Relaxed structures: LiSrCuF6

One point defect at a time was put into LiSrCuF6: F vacancy; He interstitial. The perfect cell has 27 atoms. Its lattice was held, and the atoms relaxed.

LiSrCuF6 (P312), spin-polarized, relaxed in PBEsol (our DFT code):
{"group": "P312", "cell": {"a": 5.129, "c": 5.18}, "sites": [["Cu", "1e", "2/3", "1/3", 0], ["F", "6l", 0.3499, 0.0436, 0.7907], ["Li", "1a", 0, 0, 0], ["Sr", "1d", "1/3", "2/3", 0.5]]}

LiSrCuF6 (P312), spin-polarized, relaxed in r2SCAN+rVV10 (our DFT code):
{"group": "P312", "cell": {"a": 5.084, "c": 5.185}, "sites": [["Cu", "1e", "2/3", "1/3", 0], ["F", "6l", 0.349, 0.045, 0.7918], ["Li", "1a", 0, 0, 0], ["Sr", "1d", "1/3", "2/3", 0.5]]}

LiSrCuF6 (P312), spin-polarized, relaxed in PBEsol+D3 (SIESTA):
{"group": "P312", "cell": {"a": 5.122, "c": 5.154}, "sites": [["Cu", "1e", "2/3", "1/3", 0], ["F", "6l", 0.3464, 0.0449, 0.7883], ["Li", "1a", 0, 0, 0], ["Sr", "1d", "1/3", "2/3", 0.5]]}

A neutral F vacancy in LiSrCuF6 (P312), 27-atom cell, spin-polarized, relaxed in HSE06 (our DFT code):
26
Lattice="-2.5742 -4.4586 5.204 5.1484 0 5.204 -2.5742 4.4586 5.204" pbc="T T T"
F -0.649 -1.503 4.092
F -1.063 1.295 4.166
Cu 0.014 -2.922 5.141
Li -2.529 -4.398 5.2
Li -0.222 -0.098 5.334
Cu -2.583 1.5 5.275
F 1.03 1.061 6.066
F -1.55 -2.976 6.209
F 0.71 -1.563 6.226
F -1.796 0.148 6.324
F 3.585 0.256 6.314
F -1.737 2.824 6.31
Sr 0.393 2.728 7.585
Sr -2.707 -1.527 7.827
Sr 2.562 -1.401 7.799
F 1.597 -3.126 9.215
F -0.713 -1.658 9.285
F -3.423 0.247 9.299
F -0.983 1.483 9.3
F 1.636 0.26 9.372
F 1.924 2.92 9.438
Cu 0.119 -2.962 10.383
Li -0.048 -0.001 10.489
F -1.774 0.23 11.429
F 1.027 1.457 11.532
F 0.343 -1.385 11.834

A neutral F vacancy in LiSrCuF6 (P312), 27-atom cell, spin-polarized, relaxed in PBEsol (our DFT code):
26
Lattice="-2.5643 -4.4415 5.1795 5.1286 0 5.1795 -2.5643 4.4415 5.1795" pbc="T T T"
F -0.628 -1.485 4.033
F -1.038 1.283 4.125
Cu 0.015 -2.917 5.117
Li -2.498 -4.398 5.194
Cu -2.576 1.497 5.246
Li -0.216 -0.1 5.281
F 1.041 1.051 6.047
F -1.563 -2.958 6.194
F 0.726 -1.539 6.198
F -1.763 0.143 6.316
F 3.581 0.277 6.302
F -1.737 2.851 6.292
Sr 0.369 2.699 7.556
Sr -2.709 -1.517 7.781
Sr 2.564 -1.392 7.758
F 1.592 -3.086 9.191
F -0.721 -1.661 9.244
F -3.435 0.231 9.242
F -0.955 1.44 9.242
F 1.613 0.249 9.299
F 1.901 2.939 9.377
Cu 0.122 -2.937 10.348
Li -0.053 0.015 10.43
F -1.76 0.214 11.407
F 0.998 1.421 11.494
F 0.318 -1.394 11.782

A neutral F vacancy in LiSrCuF6 (P312), 27-atom cell, spin-polarized, relaxed in r2SCAN (our DFT code):
26
Lattice="-2.5556 -4.4264 5.208 5.1111 0 5.208 -2.5556 4.4264 5.208" pbc="T T T"
F -0.632 -1.471 4.057
F -1.044 1.28 4.183
Li -2.494 -4.377 5.215
Li -0.21 -0.092 5.323
Cu -2.564 1.489 5.3
F 1.034 1.044 6.095
F -1.553 -2.94 6.185
F 0.717 -1.541 6.204
F -1.763 0.141 6.349
F -1.727 2.833 6.332
F 3.591 0.289 6.355
Sr 0.4 2.728 7.606
Sr -2.705 -1.536 7.819
Sr 2.527 -1.383 7.806
F 1.577 -3.133 9.212
F -0.704 -1.656 9.292
F -3.419 0.239 9.279
F -0.955 1.447 9.285
F 1.614 0.247 9.395
F 1.906 2.914 9.467
Cu -2.541 1.528 10.323
Cu 0.121 -2.952 10.394
Li -0.057 -0.002 10.486
F -1.764 0.23 11.424
F 1.002 1.427 11.56
F 0.299 -1.373 11.86

A neutral F vacancy in LiSrCuF6 (P312), 27-atom cell, spin-polarized, relaxed in r2SCAN+rVV10 (our DFT code):
26
Lattice="-2.542 -4.4028 5.1848 5.0839 0 5.1848 -2.542 4.4028 5.1848" pbc="T T T"
F -0.606 -1.437 4.005
F -1.027 1.28 4.191
Li -2.479 -4.362 5.185
Li -0.198 -0.084 5.309
Cu -2.547 1.477 5.306
F -1.556 -2.895 6.111
F 0.73 -1.535 6.149
F 1.037 1.032 6.113
F -1.726 2.843 6.317
F -1.728 0.152 6.362
F 3.594 0.306 6.353
Sr 0.392 2.746 7.581
Sr -2.698 -1.545 7.777
Sr 2.499 -1.375 7.776
F 1.535 -3.169 9.132
F -0.704 -1.657 9.247
F -3.418 0.25 9.199
F -0.937 1.423 9.219
F 1.621 0.211 9.397
F 1.888 2.884 9.438
Cu -2.527 1.527 10.24
Cu 0.121 -2.942 10.356
Li -0.06 -0.003 10.435
F -1.771 0.228 11.344
F 0.99 1.41 11.531
F 0.283 -1.359 11.811

A neutral He interstitial in LiSrCuF6 (P312), 27-atom cell, spin-polarized, relaxed in HSE06 (our DFT code):
{"group": "R32", "cell": {"a": 8.917, "c": 15.612}, "sites": [["Cu", "9e", 0, 0.6663, 0.5], ["F", "18f", 0.0872, 0.8667, 0.2355], ["F", "18f", 0.0875, 0.8663, 0.5689], ["F", "18f", 0.0916, 0.8675, 0.9006], ["He", "3a", 0, 0, 0], ["Li", "3b", 0, 0, 0.5], ["Li", "6c", 0, 0, 0.1682], ["Sr", "9d", 0, 0.3356, 0]]}

A neutral He interstitial in LiSrCuF6 (P312), 27-atom cell, spin-polarized, relaxed in PBEsol (our DFT code):
{"group": "R32", "cell": {"a": 8.883, "c": 15.539}, "sites": [["Cu", "9e", 0, 0.6662, 0.5], ["F", "18f", 0.0867, 0.8684, 0.2367], ["F", "18f", 0.0875, 0.8683, 0.5699], ["F", "18f", 0.0924, 0.8701, 0.9013], ["He", "3a", 0, 0, 0], ["Li", "3b", 0, 0, 0.5], ["Li", "6c", 0, 0, 0.1681], ["Sr", "9d", 0, 0.3358, 0]]}

A neutral He interstitial in LiSrCuF6 (P312), 27-atom cell, spin-polarized, relaxed in r2SCAN (our DFT code):
{"group": "R32", "cell": {"a": 8.853, "c": 15.624}, "sites": [["Cu", "9e", 0, 0.6663, 0.5], ["F", "18f", 0.0861, 0.8677, 0.2362], ["F", "18f", 0.087, 0.8678, 0.5692], ["F", "18f", 0.0912, 0.8695, 0.9006], ["He", "3a", 0, 0, 0], ["Li", "3b", 0, 0, 0.5], ["Li", "6c", 0, 0, 0.1683], ["Sr", "9d", 0, 0.3353, 0]]}

A neutral He interstitial in LiSrCuF6 (P312), 27-atom cell, spin-polarized, relaxed in r2SCAN+rVV10 (our DFT code):
{"group": "R32", "cell": {"a": 8.806, "c": 15.554}, "sites": [["Cu", "9e", 0, 0.6662, 0.5], ["F", "18f", 0.0852, 0.8679, 0.2367], ["F", "18f", 0.0866, 0.8683, 0.5694], ["F", "18f", 0.0911, 0.8703, 0.9007], ["He", "3a", 0, 0, 0], ["Li", "3b", 0, 0, 0.5], ["Li", "6c", 0, 0, 0.1684], ["Sr", "9d", 0, 0.3353, 0]]}
